Relaxed structures: Rh8Co

Films of Rh8Co with (001) faces were cut to different thicknesses. Each has the bulk's composition, and bare surfaces. The in-plane lattice was held at the bulk's, and all atoms relaxed.

Rh8Co (I4/mmm), spin-polarized, not the ground state, relaxed in PBEsol:
{"group": "I4/mmm", "cell": {"a": 7.956, "c": 3.75}, "sites": [["Co", "2a", 0, 0, 0], ["Rh", "8h", 0.1646, 0.1646, 0.5], ["Rh", "8i", 0, 0.3314, 0]]}

The (001) surface of Rh8Co (I4/mmm), 3.7 Å film, spin-polarized, not the ground state, relaxed in PBEsol:
18
Lattice="7.9561 0 0 0 7.9561 0 0 0 14.8748" pbc="T T F"
Rh 1.314 1.314 6.566
Rh 3.978 1.336 6.567
Rh 6.642 1.314 6.566
Rh 1.336 3.978 6.567
Rh 6.62 3.978 6.567
Rh 1.314 6.642 6.566
Rh 3.978 6.62 6.567
Rh 6.642 6.642 6.566
Co 3.978 3.978 6.685
Co 0 0 8.19
Rh 2.642 0 8.308
Rh 5.314 0 8.308
Rh 0 2.642 8.308
Rh 2.664 2.664 8.308
Rh 5.292 2.664 8.308
Rh 0 5.314 8.308
Rh 2.664 5.292 8.308
Rh 5.292 5.292 8.308

The (001) surface of Rh8Co (I4/mmm), 5.6 Å film, spin-polarized, not the ground state, relaxed in PBEsol:
27
Lattice="7.9561 0 0 0 7.9561 0 0 0 16.7496" pbc="T T F"
Rh 1.298 1.298 6.585
Rh 3.978 1.344 6.55
Rh 6.658 1.298 6.585
Rh 1.344 3.978 6.55
Rh 6.612 3.978 6.55
Rh 3.978 6.612 6.55
Rh 1.298 6.658 6.585
Rh 6.658 6.658 6.585
Co 3.978 3.978 6.655
Co 0 0 8.375
Rh 2.645 0 8.375
Rh 5.312 0 8.375
Rh 0 2.645 8.375
Rh 2.675 2.675 8.375
Rh 5.281 2.675 8.375
Rh 0 5.312 8.375
Rh 2.675 5.281 8.375
Rh 5.281 5.281 8.375
Co 3.978 3.978 10.094
Rh 1.298 1.298 10.164
Rh 3.978 1.344 10.199
Rh 6.658 1.298 10.164
Rh 1.344 3.978 10.199
Rh 6.612 3.978 10.199
Rh 3.978 6.612 10.199
Rh 1.298 6.658 10.164
Rh 6.658 6.658 10.164

The (001) surface of Rh8Co (I4/mmm), 7.5 Å film, spin-polarized, not the ground state, relaxed in PBEsol:
36
Lattice="7.9561 0 0 0 7.9561 0 0 0 18.6244" pbc="T T F"
Rh 3.978 1.352 6.533
Rh 1.352 3.978 6.533
Rh 6.604 3.978 6.533
Rh 3.978 6.604 6.533
Rh 1.301 1.301 6.576
Rh 6.655 1.301 6.576
Rh 1.301 6.655 6.576
Rh 6.655 6.655 6.576
Co 3.978 3.978 6.651
Co 0 0 8.353
Rh 2.646 0 8.357
Rh 5.31 0 8.357
Rh 0 2.646 8.357
Rh 2.672 2.672 8.368
Rh 5.284 2.672 8.368
Rh 0 5.31 8.357
Rh 2.672 5.284 8.368
Rh 5.284 5.284 8.368
Rh 1.306 1.306 10.257
Rh 3.978 1.332 10.267
Rh 6.651 1.306 10.257
Rh 1.332 3.978 10.267
Co 3.978 3.978 10.272
Rh 6.624 3.978 10.267
Rh 3.978 6.624 10.267
Rh 1.306 6.651 10.257
Rh 6.651 6.651 10.257
Co 0 0 11.974
Rh 2.677 2.677 12.048
Rh 5.279 2.677 12.048
Rh 2.677 5.279 12.048
Rh 5.279 5.279 12.048
Rh 2.626 0 12.091
Rh 5.33 0 12.091
Rh 0 2.626 12.091
Rh 0 5.33 12.091
